Crystal record: KSr2NSe (P4/mmm)

This crystal was built from LiSr2NSe (P4/mmm) by replacing Li by K.

How was it computed?
VASP relaxed the cell in r2SCAN, with PBE PAW potentials (N, K_sv, Se, Sr_sv), a 520 eV cutoff, Gaussian smearing of 0.02 eV. A copy was also relaxed with PBEsol (VASP), the machine-learned potential PET-OMAD-S and MS2 (VASP).

Computing times, on virtual CPUs of a shared Intel Xeon server
Method | k-points | One run
r2SCAN (VASP) | 5×5×7 | 84 s on 1 CPU
PBEsol (VASP) | 5×5×7 | 33 s on 1 CPU
MS2 (VASP) | 5×5×7 | 2.8 min on 1 CPU
LMBJ (VASP) | 5×5×7 | 4.5 min on 1 CPU
HSE06 (VASP) | 3×3×4 | 2.5 min on 4 CPUs
PET-OMAD-S | n/a | under 1 s on 1 CPU
One run is the wall time to compute the 5-atom cell from scratch, at fixed geometry with those k-points, plus any analysis of its bands, orbitals and charges, which differs between methods.

The cell's proportions changed by 32% as it relaxed. A machine-learned potential finds that this structure, once disturbed, distorts and gains at least 78 meV per atom. Optical values are for the mean permittivity over polarisations, from direct transitions, broadened by 0.1 eV or more, and lack excitons, local fields and phonons. They have a k-mesh of their own (14×14×18), which can leave them a few per cent off. In tests on transparent crystals, the index at 589 nm was typically 11% too high in PBEsol and 6% too high in r2SCAN. In tests on known crystals, the index and extinction at 193 nm were typically 0.1 off, and at times 0.6.

Where are the atoms?
Tetragonal, P4/mmm (No. 123), with a = 5.090 Å, c = 5.235 Å
K 1a (0, 0, 0)
N 1b (0, 0, 1/2)
Se 1c (1/2, 1/2, 0)
Sr 2e (0, 1/2, 1/2)

K has 2 N at 2.62 and 4 Se at 3.60 Å; Sr has 2 N at 2.54 and 4 Se at 3.65 Å.

What does the calculation predict?
Formation energy (eV/atom): r2SCAN gives −0.989, PBEsol gives −0.836, PET-OMAD-S gives −0.854, MS2 gives −0.834
Volume per atom (Å³): r2SCAN gives 27.12, PBEsol gives 26.43, PET-OMAD-S gives 26.11, MS2 gives 27.10
Reflectance at 589 nm (%): r2SCAN gives 18.4, PBEsol gives 19.3, MS2 gives 18.8
Refractive index at 589 nm: r2SCAN gives 2.43, PBEsol gives 2.44, MS2 gives 2.44
Extinction coefficient at 193 nm: r2SCAN gives 1.24, PBEsol gives 1.24, MS2 gives 1.32
Bulk modulus (GPa): PBEsol gives 40, PET-OMAD-S gives 38

It has no band gap in r2SCAN. LMBJ in the program VASP disagrees on the band gap, giving 0.25 eV.

What is known of its stability?
At 0 K, PBEsol finds it unstable, with imaginary vibration at the zone centre (down to 57i cm⁻¹).